Relaxed structures: SrHfO3

In SrHfO3, a fraction x of the Hf atoms was replaced by Nb. Every composition used one cell of 20 atoms with 4 of these sites, and the atoms and the lattice relaxed.

SrNbO3 (Pnma), relaxed in PBEsol (VASP):
{"group": "Pnma", "cell": {"a": 5.667, "b": 8.027, "c": 5.671}, "sites": [["Nb", "4b", 0, 0, 0.5], ["O", "4c", 0.0035, 0.75, 0.5327], ["O", "8d", 0.2258, 0.5167, 0.2258], ["Sr", "4c", 0.0124, 0.25, 0.9994]]}
